Relaxed structures: GeSi2N4

One point defect at a time was put into GeSi2N4: N vacancy (site 3 of 4); N vacancy (site 4 of 4); Si vacancy (site 1 of 2). The perfect cell has 28 atoms. Its lattice was held, and the atoms relaxed.

A neutral N vacancy (site 3 of 4) in GeSi2N4 (P21/m), 28-atom cell, relaxed in PBE (VASP):
27
Lattice="0 -5.9662 0 7.8192 0 -0.0324 3.8816 2.9831 6.7521" pbc="T T T"
N 5.329 -5.227 0.275
N 5.329 -2.231 0.275
Si 5.321 -3.729 1.209
Si 5.334 -0.746 1.22
Ge 2.265 -0.746 1.33
Ge 2.237 -3.729 1.571
N 1.32 -2.216 2.044
N 1.32 0.725 2.044
N 6.745 -3.729 2.23
N 6.752 -0.746 2.239
N 3.955 -3.729 2.277
N 3.947 -0.746 2.254
Si 7.556 -2.237 2.717
Si 7.556 0.746 2.717
Si 4.16 -3.729 3.994
Si 4.132 -0.746 3.982
N 4.947 -2.24 4.506
N 7.746 -2.242 4.465
N 4.947 0.748 4.506
N 7.746 0.75 4.465
N 10.392 -3.729 4.682
N 10.395 -0.746 4.712
Ge 9.459 -2.238 5.181
Ge 9.459 0.746 5.181
Si 6.368 -2.216 5.534
Si 6.368 0.724 5.534
N 6.368 -0.746 6.478

A neutral N vacancy (site 4 of 4) in GeSi2N4 (P21/m), 28-atom cell, spin-polarized, relaxed in PBE (VASP):
27
Lattice="0 -5.9662 0 7.8192 0 -0.0324 3.8816 2.9831 6.7521" pbc="T T T"
N 5.332 -5.232 0.259
N 5.332 -2.226 0.259
Si 5.338 -3.729 1.152
Si 5.319 -0.746 1.197
Ge 2.22 -3.729 1.544
Ge 2.244 -0.746 1.579
N 1.305 -2.242 2.073
N 1.305 0.75 2.073
N 3.938 -3.729 2.244
N 6.726 -3.729 2.226
N 6.74 -0.746 2.223
N 3.954 -0.746 2.282
Si 7.523 -2.235 2.737
Si 7.523 0.743 2.737
Si 4.256 -3.729 3.932
Si 4.124 -0.746 4.01
N 4.952 -2.241 4.511
N 7.735 -2.228 4.453
N 4.952 0.749 4.511
N 7.735 0.737 4.453
N 10.376 -0.746 4.694
Ge 9.51 -2.35 5.122
Ge 9.51 0.859 5.122
Si 6.392 -2.239 5.539
Si 6.392 0.748 5.539
N 6.339 -0.746 6.46
N 6.348 2.237 6.474
